Relaxed structures: LiOsBr6

In LiOsBr6 at 1 GPa, every Br atom was replaced by Cl or I. Each began in the structure of LiOsBr6, and the atoms and the lattice relaxed at 1 GPa within its symmetry.

LiOsBr6 (R-3m), at 1 GPa, relaxed in r2SCAN (VASP):
{"group": "R-3m", "cell": {"a": 6.849, "c": 18.664}, "sites": [["Br", "18h", 0.003, 0.5015, 0.9093], ["Li", "3a", 0, 0, 0], ["Os", "3b", 0, 0, 0.5]]}

LiOsBr6 (R-3m), at 1 GPa, relaxed in PBEsol (VASP):
{"group": "R-3m", "cell": {"a": 6.736, "c": 18.343}, "sites": [["Br", "18h", 0.0065, 0.5033, 0.9105], ["Li", "3a", 0, 0, 0], ["Os", "3b", 0, 0, 0.5]]}

LiOsBr6 (R-3m), at 1 GPa, relaxed in AM05 (SIESTA):
{"group": "R-3m", "cell": {"a": 6.804, "c": 18.474}, "sites": [["Br", "18h", 0.0047, 0.5023, 0.9101], ["Li", "3a", 0, 0, 0], ["Os", "3b", 0, 0, 0.5]]}

LiOsCl6 (R-3m), at 1 GPa, spin-polarized, relaxed in r2SCAN (VASP):
{"group": "R-3m", "cell": {"a": 6.543, "c": 17.912}, "sites": [["Cl", "18h", 0.0035, 0.5018, 0.092], ["Li", "3a", 0, 0, 0], ["Os", "3b", 0, 0, 0.5]]}

LiOsCl6 (R-3m), at 1 GPa, spin-polarized, relaxed in PBEsol (VASP):
{"group": "R-3m", "cell": {"a": 6.444, "c": 17.663}, "sites": [["Cl", "18h", 0.0004, 0.5002, 0.091], ["Li", "3a", 0, 0, 0], ["Os", "3b", 0, 0, 0.5]]}

LiOsCl6 (R-3m), at 1 GPa, spin-polarized, relaxed in AM05 (SIESTA):
{"group": "R-3m", "cell": {"a": 6.491, "c": 17.723}, "sites": [["Cl", "18h", 0.002, 0.501, 0.0913], ["Li", "3a", 0, 0, 0], ["Os", "3b", 0, 0, 0.5]]}

LiOsI6 (R-3m), at 1 GPa, spin-polarized, relaxed in r2SCAN (VASP):
{"group": "R-3m", "cell": {"a": 7.524, "c": 20.514}, "sites": [["I", "18h", 0.0008, 0.5004, 0.091], ["Li", "3a", 0, 0, 0], ["Os", "3b", 0, 0, 0.5]]}

LiOsI6 (R-3m), at 1 GPa, spin-polarized, relaxed in PBEsol (VASP):
{"group": "R-3m", "cell": {"a": 7.311, "c": 20.023}, "sites": [["I", "18h", 0.0042, 0.5021, 0.9106], ["Li", "3a", 0, 0, 0], ["Os", "3b", 0, 0, 0.5]]}

LiOsI6 (R-3m), at 1 GPa, spin-polarized, relaxed in AM05 (SIESTA) (doubtful):
{"group": "R-3m", "cell": {"a": 7.422, "c": 20.199}, "sites": [["I", "18h", 0.0025, 0.5013, 0.9103], ["Li", "3a", 0, 0, 0], ["Os", "3b", 0, 0, 0.5]]}
